Relaxed structures: SiO2

One point defect at a time was put into SiO2: O vacancy; Si vacancy; O interstitial. The perfect cell has 24 atoms. Its lattice was held, and the atoms relaxed.

A neutral O interstitial in SiO2 (P42/mnm), 24-atom cell, relaxed in r2SCAN (VASP):
25
Lattice="-4.1834 4.1834 0 -4.1834 -4.1834 0 0 -4.1834 5.3458" pbc="T T T"
O -3.309 1.455 0.348
O -4.972 -3.288 1.282
Si -2.067 -2.062 1.257
O -3.372 -0.786 1.264
O -7.503 -0.691 1.332
Si -6.26 -2.009 1.376
O -5.098 0.761 1.355
O -1.243 -1.193 2.546
Si -4.132 -4.082 2.631
O -2.889 -2.806 2.573
Si -4.106 0.019 2.622
O -7.003 -2.886 2.656
O -5.428 -1.233 2.681
Si -1.961 -1.994 3.836
O -0.59 -3.281 3.88
O -3.458 -5.048 3.954
O -4.966 -3.338 3.981
Si -6.268 -2.039 3.981
O -3.299 -0.819 3.969
O -2.359 -3.266 4.8
O -5.503 -5.444 5.311
Si -4.297 -4.211 5.334
Si -8.321 -4.127 5.293
O -7.04 -2.868 5.295
O -5.419 -1.241 5.295
